Relaxed structures: SnSTe

In SnSTe, every Sn atom was replaced by Ti, V, Nb or Mo. Each began in the structure of SnSTe, and the atoms and the lattice relaxed within its symmetry.

SnSTe (I212121), relaxed in r2SCAN (VASP):
{"group": "I2_12_12_1", "cell": {"a": 6.063, "b": 6.606, "c": 10.543}, "sites": [["S", "4b", 0.25, 0.035, 0.5], ["Sn", "4c", 0, 0.25, 0.3796], ["Te", "4a", 0.2157, 0.5, 0.75]]}

SnSTe (I212121), relaxed in PBEsol (GPAW):
{"group": "I2_12_12_1", "cell": {"a": 5.822, "b": 6.299, "c": 10.636}, "sites": [["S", "4b", 0.25, 0.0171, 0.5], ["Sn", "4c", 0, 0.25, 0.3791], ["Te", "4a", 0.1936, 0.5, 0.75]]}

SnSTe (I212121), relaxed in SCAN+rVV10 (VASP):
{"group": "I2_12_12_1", "cell": {"a": 5.915, "b": 6.369, "c": 10.646}, "sites": [["S", "4b", 0.25, 0.0222, 0.5], ["Sn", "4c", 0, 0.25, 0.3796], ["Te", "4a", 0.2016, 0.5, 0.75]]}

SnSTe (I212121), relaxed in r2SCANh (VASP):
{"group": "I2_12_12_1", "cell": {"a": 6.06, "b": 6.596, "c": 10.512}, "sites": [["S", "4b", 0.25, 0.0363, 0.5], ["Sn", "4c", 0, 0.25, 0.3797], ["Te", "4a", 0.2178, 0.5, 0.75]]}

SnSTe (I212121), relaxed in LDA (SIESTA) (doubtful: it relaxed to a cell whose proportions differ from the given one's by over 8%):
{"group": "I2_12_12_1", "cell": {"a": 5.745, "b": 6.08, "c": 10.662}, "sites": [["S", "4b", 0.25, 0.0008, 0.5], ["Sn", "4c", 0, 0.25, 0.3802], ["Te", "4a", 0.181, 0.5, 0.75]]}

TiSTe (I212121), relaxed in PBEsol (GPAW):
{"group": "I2_12_12_1", "cell": {"a": 5.698, "b": 5.711, "c": 10.424}, "sites": [["S", "4a", 0.2395, 0, 0.25], ["Te", "4b", 0.25, 0.4729, 0], ["Ti", "4c", 0, 0.25, 0.3569]]}

TiSTe (I212121), relaxed in r2SCANh (VASP):
{"group": "I2_12_12_1", "cell": {"a": 5.854, "b": 6.068, "c": 10.652}, "sites": [["S", "4b", 0.25, 0.0388, 0.5], ["Te", "4a", 0.2425, 0.5, 0.75], ["Ti", "4c", 0, 0.25, 0.3903]]}

VSTe (I212121), spin-polarized, relaxed in PBEsol (GPAW):
{"group": "I2_12_12_1", "cell": {"a": 5.432, "b": 5.518, "c": 10.212}, "sites": [["S", "4b", 0.25, 0.0063, 0], ["Te", "4a", 0.2313, 0.5, 0.75], ["V", "4c", 0, 0.25, 0.4021]]}

VSTe (I212121), spin-polarized, relaxed in SCAN+rVV10 (VASP):
{"group": "I2_12_12_1", "cell": {"a": 5.516, "b": 5.648, "c": 10.549}, "sites": [["S", "4b", 0.25, 0.0082, 0.5], ["Te", "4a", 0.2383, 0.5, 0.75], ["V", "4c", 0, 0.25, 0.3992]]}

VSTe (I212121), spin-polarized, relaxed in LDA (SIESTA):
{"group": "I2_12_12_1", "cell": {"a": 5.372, "b": 5.487, "c": 9.613}, "sites": [["S", "4a", 0.2227, 0, 0.75], ["Te", "4b", 0.25, 0.4796, 0], ["V", "4c", 0, 0.25, 0.3373]]}

NbSTe (Imma), relaxed in r2SCAN (VASP):
{"group": "Imma", "cell": {"a": 5.95, "b": 8.032, "c": 5.827}, "sites": [["Nb", "4d", 0.25, 0.25, 0.75], ["S", "4e", 0, 0.25, 0.4309], ["Te", "4a", 0, 0, 0]]}

NbSTe (Imma), relaxed in PBEsol (GPAW):
{"group": "Imma", "cell": {"a": 5.816, "b": 7.952, "c": 5.653}, "sites": [["Nb", "4d", 0.25, 0.25, 0.75], ["S", "4e", 0, 0.25, 0.4151], ["Te", "4a", 0, 0, 0]]}

MoSTe (Imma), unstable to distortion according to a learned potential, relaxed in r2SCAN (VASP):
{"group": "Imma", "cell": {"a": 5.69, "b": 7.922, "c": 5.506}, "sites": [["Mo", "4c", 0.25, 0.25, 0.25], ["S", "4e", 0, 0.25, 0.9056], ["Te", "4b", 0, 0, 0.5]]}

MoSTe (Imma), unstable to distortion according to a learned potential, relaxed in PBEsol (GPAW):
{"group": "Imma", "cell": {"a": 5.556, "b": 7.851, "c": 5.419}, "sites": [["Mo", "4c", 0.25, 0.25, 0.25], ["S", "4e", 0, 0.25, 0.8945], ["Te", "4b", 0, 0, 0.5]]}

VSTe (I212121), held on the lattice of SnSTe, spin-polarized, relaxed in r2SCAN (VASP):
{"group": "I2_12_12_1", "cell": {"a": 6.064, "b": 6.606, "c": 10.541}, "sites": [["S", "4b", 0.25, 0.0797, 0.5], ["Te", "4a", 0.2176, 0.5, 0.25], ["V", "4c", 0, 0.25, 0.3893]]}

VSTe (I212121), held on the lattice of SnSTe, spin-polarized, relaxed in PBEsol (GPAW):
{"group": "I2_12_12_1", "cell": {"a": 5.826, "b": 6.305, "c": 10.627}, "sites": [["S", "4b", 0.25, 0.0634, 0.5], ["Te", "4a", 0.2276, 0.5, 0.25], ["V", "4c", 0, 0.25, 0.3911]]}
